Relaxed structures: AgGaO2

In AgGaO2, every Ag atom was replaced by Li, Cu or Au. Each began in the structure of AgGaO2, and the atoms and the lattice relaxed within its symmetry.

LiGaO2 (P3m1), relaxed in PBE (VASP):
{"group": "P3m1", "cell": {"a": 3.159, "c": 5.195}, "sites": [["Ga", "1a", 0, 0, 0.0263], ["Li", "1b", "1/3", "2/3", 0.4824], ["O", "1a", 0, 0, 0.3672], ["O", "1b", "1/3", "2/3", 0.8847]]}

AuGaO2 (P3m1), held on the lattice of AgGaO2, relaxed in PBE (VASP):
{"group": "P3m1", "cell": {"a": 3.202, "c": 6.289}, "sites": [["Au", "1b", "1/3", "2/3", 0.5364], ["Ga", "1a", 0, 0, 0.0169], ["O", "1a", 0, 0, 0.2995], ["O", "1b", "1/3", "2/3", 0.9079]]}
